Tetragonal Li2IBr from first principles

Li2IBr was derived from Li2ClBr (I-42d) by replacing Cl by I.

We optimised the atoms and lattice with plane-wave r2SCAN in our DFT code, keeping the symmetry. We then ran TASK (VASP) on the result. For comparison we relaxed it with PBEsol (our DFT code) and r2SCAN+D3(BJ)-ATM (our DFT code).

Computing times, on virtual CPUs of a shared AMD EPYC server
Method | k-points | One run
r2SCAN (our DFT code) | 6×6×6 | 56 s on 1 CPU
PBEsol (our DFT code) | 6×6×6 | 35 s on 1 CPU
r2SCAN+D3(BJ)-ATM (our DFT code) | 6×6×6 | 29 s on 1 CPU
TASK (VASP) | 6×6×6 | not given
HSE06 (our DFT code) | 4×4×4 | 35 s on 2 CPUs
HSE06+BSE (VASP) | 6×6×6 | not given
One run is the wall time to compute the 8-atom cell from scratch, at fixed geometry with those k-points, plus any analysis of its bands, orbitals and charges, which differs between methods. The time of a method with +BSE in its name includes its semilocal bands and screening, but not the run whose gap it borrows.

Spin-orbit coupling is left out of the properties listed below, though the crystal holds I. The formation energy's elemental references include the Br2 molecule and the I2 molecule. TASK is a meta-GGA for band gaps, whose exchange depends strongly on the kinetic energy density, with LDA correlation.

Property | r2SCAN | PBEsol | r2SCAN+D3(BJ)-ATM | TASK
Band gap (eV) | 5.05 | 4.32 | 5.12 | 7.17
Formation energy (eV/atom) | −1.665 | −1.508 | −1.718 | n/a
Volume per atom (Å³) | 28.78 | 27.93 | 28.07 | n/a
Mean static permittivity | 4.9 | 5.0 | 4.7 | n/a
Bulk modulus (GPa) | n/a | 18 | n/a | n/a
Harmonic-mean electron mass (m_e) | 0.377 | 0.361 | 0.376 | n/a
Harmonic-mean hole mass (m_e) | 1.47 | 1.30 | 1.42 | 1.84

In r2SCAN the gap is direct; the valence edge is mainly I p; the conduction edge is mainly Li s. Excitons were added by the Bethe-Salpeter equation (HSE06+BSE, in VASP), on PBEsol bands moved rigidly to the gap of HSE06. In tests, such excitons' binding energies lay up to 35% above those of published calculations. The ions are held still. In a polar crystal their screening weakens the real binding, at times severalfold if it is well under 1 eV. The equation's k-mesh and limited bands can put its refractive index 5% off, or 10% near the absorption edge. HSE06's gap is often 1 to 3 eV too narrow in a wide-gap crystal, and about 1 eV in a thin film, which puts the excitons too low by as much, and an index up to 15% too high. In HSE06+BSE, the lowest direct exciton's binding energy is 0.58 eV, the lowest bright exciton's energy is 4.87 eV and the mean refractive index at 589 nm is 1.92. The binding energy counts from the smallest direct gap, and that exciton is bright.

At 0 K, r2SCAN finds no imaginary vibration at the zone centre.

data_Li2IBr
_symmetry_space_group_name_H-M 'I-42d'
_symmetry_Int_Tables_number 122
_cell_length_a 6.128
_cell_length_b 6.128
_cell_length_c 12.262
_cell_angle_alpha 90
_cell_angle_beta 90
_cell_angle_gamma 90
loop_
_atom_site_label
_atom_site_fract_x
_atom_site_fract_y
_atom_site_fract_z
Li1 0.25 0.281 0.375
I1 0 0 0.5
Br1 0 0 0

Li has 2 Br at 2.55 and 2 I at 2.77 Å.